Relaxed structures: Pt6ZnSb

Biaxial strain was applied to Pt6ZnSb in the (001) plane. Positive strain is tensile. Indices refer to the conventional cell of the ordered crystal (P4/mmm). The atoms and the rest of the lattice relaxed, so that the only stress is the imposed one.

Pt6ZnSb (P4/mmm), relaxed in r2SCAN (VASP):
{"group": "P4/mmm", "cell": {"a": 3.968, "c": 7.963}, "sites": [["Pt", "1a", 0, 0, 0], ["Pt", "1b", 0, 0, 0.5], ["Pt", "4i", 0, 0.5, 0.2402], ["Sb", "1d", 0.5, 0.5, 0.5], ["Zn", "1c", 0.5, 0.5, 0]]}

Pt6ZnSb (P4/mmm), relaxed in PBEsol (VASP):
{"group": "P4/mmm", "cell": {"a": 3.947, "c": 7.906}, "sites": [["Pt", "1a", 0, 0, 0], ["Pt", "1b", 0, 0, 0.5], ["Pt", "4i", 0, 0.5, 0.2401], ["Sb", "1d", 0.5, 0.5, 0.5], ["Zn", "1c", 0.5, 0.5, 0]]}

Pt6ZnSb (P4/mmm), -2.4% biaxial strain in the (001) plane, relaxed in r2SCAN (VASP):
{"group": "P4/mmm", "cell": {"a": 3.873, "c": 8.205}, "sites": [["Pt", "1a", 0, 0, 0], ["Pt", "1b", 0, 0, 0.5], ["Pt", "4i", 0, 0.5, 0.2395], ["Sb", "1d", 0.5, 0.5, 0.5], ["Zn", "1c", 0.5, 0.5, 0]]}

Pt6ZnSb (P4/mmm), -2.4% biaxial strain in the (001) plane, relaxed in PBEsol (VASP):
{"group": "P4/mmm", "cell": {"a": 3.852, "c": 8.147}, "sites": [["Pt", "1a", 0, 0, 0], ["Pt", "1b", 0, 0, 0.5], ["Pt", "4i", 0, 0.5, 0.2395], ["Sb", "1d", 0.5, 0.5, 0.5], ["Zn", "1c", 0.5, 0.5, 0]]}

Pt6ZnSb (P4/mmm), -1.2% biaxial strain in the (001) plane, relaxed in r2SCAN (VASP):
{"group": "P4/mmm", "cell": {"a": 3.92, "c": 8.083}, "sites": [["Pt", "1a", 0, 0, 0], ["Pt", "1b", 0, 0, 0.5], ["Pt", "4i", 0, 0.5, 0.2399], ["Sb", "1d", 0.5, 0.5, 0.5], ["Zn", "1c", 0.5, 0.5, 0]]}

Pt6ZnSb (P4/mmm), -1.2% biaxial strain in the (001) plane, relaxed in PBEsol (VASP):
{"group": "P4/mmm", "cell": {"a": 3.9, "c": 8.027}, "sites": [["Pt", "1a", 0, 0, 0], ["Pt", "1b", 0, 0, 0.5], ["Pt", "4i", 0, 0.5, 0.2398], ["Sb", "1d", 0.5, 0.5, 0.5], ["Zn", "1c", 0.5, 0.5, 0]]}

Pt6ZnSb (P4/mmm), +1.2% biaxial strain in the (001) plane, relaxed in r2SCAN (VASP):
{"group": "P4/mmm", "cell": {"a": 4.015, "c": 7.839}, "sites": [["Pt", "1a", 0, 0, 0], ["Pt", "1b", 0, 0, 0.5], ["Pt", "4i", 0, 0.5, 0.2405], ["Sb", "1d", 0.5, 0.5, 0.5], ["Zn", "1c", 0.5, 0.5, 0]]}

Pt6ZnSb (P4/mmm), +1.2% biaxial strain in the (001) plane, relaxed in PBEsol (VASP):
{"group": "P4/mmm", "cell": {"a": 3.994, "c": 7.784}, "sites": [["Pt", "1a", 0, 0, 0], ["Pt", "1b", 0, 0, 0.5], ["Pt", "4i", 0, 0.5, 0.2403], ["Sb", "1d", 0.5, 0.5, 0.5], ["Zn", "1c", 0.5, 0.5, 0]]}

Pt6ZnSb (P4/mmm), +2.4% biaxial strain in the (001) plane, relaxed in r2SCAN (VASP):
{"group": "P4/mmm", "cell": {"a": 4.063, "c": 7.713}, "sites": [["Pt", "1a", 0, 0, 0], ["Pt", "1b", 0, 0, 0.5], ["Pt", "4i", 0, 0.5, 0.2409], ["Sb", "1d", 0.5, 0.5, 0.5], ["Zn", "1c", 0.5, 0.5, 0]]}

Pt6ZnSb (P4/mmm), +2.4% biaxial strain in the (001) plane, relaxed in PBEsol (VASP):
{"group": "P4/mmm", "cell": {"a": 4.042, "c": 7.659}, "sites": [["Pt", "1a", 0, 0, 0], ["Pt", "1b", 0, 0, 0.5], ["Pt", "4i", 0, 0.5, 0.2406], ["Sb", "1d", 0.5, 0.5, 0.5], ["Zn", "1c", 0.5, 0.5, 0]]}

Pt6ZnSb (P4/mmm), +2.4% biaxial strain in the (001) plane, other dimensions held, relaxed in r2SCAN (VASP):
{"group": "P4/mmm", "cell": {"a": 4.063, "c": 7.962}, "sites": [["Pt", "1a", 0, 0, 0], ["Pt", "1b", 0, 0, 0.5], ["Pt", "4i", 0, 0.5, 0.2398], ["Sb", "1d", 0.5, 0.5, 0.5], ["Zn", "1c", 0.5, 0.5, 0]]}

Pt6ZnSb (P4/mmm), +2.4% biaxial strain in the (001) plane, other dimensions held, relaxed in PBEsol (VASP):
{"group": "P4/mmm", "cell": {"a": 4.042, "c": 7.906}, "sites": [["Pt", "1a", 0, 0, 0], ["Pt", "1b", 0, 0, 0.5], ["Pt", "4i", 0, 0.5, 0.2397], ["Sb", "1d", 0.5, 0.5, 0.5], ["Zn", "1c", 0.5, 0.5, 0]]}
